Relaxed structures: HfZrSn2Se8

Biaxial strain was applied to HfZrSn2Se8 in the (010) plane. Positive strain is tensile. Indices refer to the conventional cell of the ordered crystal (C2). On the tetragonal axes of the simpler crystal in which Hf and Zr aren't told apart, (010) is of the type {001}. The atoms and the rest of the lattice relaxed, so that the only stress is the imposed one.

HfZrSn2Se8 (C2), -1% biaxial strain in the (010) plane, relaxed in PBEsol (GPAW):
{"group": "C2", "cell": {"a": 8.073, "b": 10.996, "c": 8.075, "beta": 90.01}, "sites": [["Hf", "2a", 0, 0.5006, 0], ["Se", "4c", 0.0117, 0.621, 0.2647], ["Se", "4c", 0.0123, 0.1198, 0.7674], ["Se", "4c", 0.233, 0.3788, 0.5114], ["Se", "4c", 0.235, 0.8803, 0.0124], ["Sn", "4c", 0.2488, 0.25, 0.249], ["Zr", "2b", 0, 0.9995, 0.5]]}

HfZrSn2Se8 (C2), -2% biaxial strain in the (010) plane, relaxed in PBEsol (GPAW):
{"group": "C2", "cell": {"a": 7.991, "b": 11.109, "c": 7.994, "beta": 90.01}, "sites": [["Hf", "2a", 0, 0.5005, 0], ["Se", "4c", 0.0135, 0.6214, 0.2658], ["Se", "4c", 0.0142, 0.1204, 0.7684], ["Se", "4c", 0.232, 0.3783, 0.5134], ["Se", "4c", 0.2338, 0.8799, 0.0142], ["Sn", "4c", 0.2489, 0.25, 0.249], ["Zr", "2b", 0, 0.9996, 0.5]]}

HfZrSn2Se8 (C2), -3% biaxial strain in the (010) plane, relaxed in PBEsol (GPAW):
{"group": "C2", "cell": {"a": 7.91, "b": 11.221, "c": 7.912, "beta": 90.01}, "sites": [["Hf", "2a", 0, 0.5005, 0], ["Se", "4c", 0.0153, 0.6217, 0.2669], ["Se", "4c", 0.0162, 0.121, 0.7694], ["Se", "4c", 0.231, 0.3778, 0.5154], ["Se", "4c", 0.2327, 0.8795, 0.016], ["Sn", "4c", 0.2489, 0.25, 0.249], ["Zr", "2b", 0, 0.9996, 0.5]]}

HfZrSn2Se8 (C2), -3% biaxial strain in the (010) plane, other dimensions held, relaxed in PBEsol (GPAW):
{"group": "C2", "cell": {"a": 7.91, "b": 10.882, "c": 7.912, "beta": 90.01}, "sites": [["Hf", "2a", 0, 0.5006, 0], ["Se", "4c", 0.0175, 0.6214, 0.2697], ["Se", "4c", 0.0185, 0.1202, 0.7723], ["Se", "4c", 0.228, 0.3784, 0.5177], ["Se", "4c", 0.23, 0.88, 0.0182], ["Sn", "4c", 0.2487, 0.25, 0.2492], ["Zr", "2b", 0, 0.9995, 0.5]]}
